Relaxed structures: W2Re2S5Te3

In W2Re2S5Te3, every W atom was replaced by Nb or Ta. Each began in the structure of W2Re2S5Te3, and the atoms and the lattice relaxed within its symmetry.

Nb2Re2S5Te3 (P3m1), unstable to distortion according to a learned potential, relaxed in rev-vdW-DF2 (VASP):
{"group": "P3m1", "cell": {"a": 3.348, "c": 25.244}, "sites": [["Nb", "1b", "1/3", "2/3", 0.1183], ["Nb", "1c", "2/3", "1/3", 0.8785], ["Re", "1b", "1/3", "2/3", 0.6253], ["Re", "1c", "2/3", "1/3", 0.3704], ["S", "1b", "1/3", "2/3", 0.8164], ["S", "1b", "1/3", "2/3", 0.9397], ["S", "1c", "2/3", "1/3", 0.0572], ["S", "1c", "2/3", "1/3", 0.1804], ["S", "1c", "2/3", "1/3", 0.5697], ["Te", "1b", "1/3", "2/3", 0.2946], ["Te", "1b", "1/3", "2/3", 0.4462], ["Te", "1c", "2/3", "1/3", 0.7034]]}

Ta2Re2S5Te3 (P3m1), unstable to distortion according to a learned potential, relaxed in rev-vdW-DF2 (VASP):
{"group": "P3m1", "cell": {"a": 3.339, "c": 25.448}, "sites": [["Re", "1b", "1/3", "2/3", 0.6245], ["Re", "1c", "2/3", "1/3", 0.3708], ["S", "1b", "1/3", "2/3", 0.8171], ["S", "1b", "1/3", "2/3", 0.9397], ["S", "1c", "2/3", "1/3", 0.0574], ["S", "1c", "2/3", "1/3", 0.1799], ["S", "1c", "2/3", "1/3", 0.5693], ["Ta", "1b", "1/3", "2/3", 0.1182], ["Ta", "1c", "2/3", "1/3", 0.8787], ["Te", "1b", "1/3", "2/3", 0.2956], ["Te", "1b", "1/3", "2/3", 0.4463], ["Te", "1c", "2/3", "1/3", 0.7024]]}
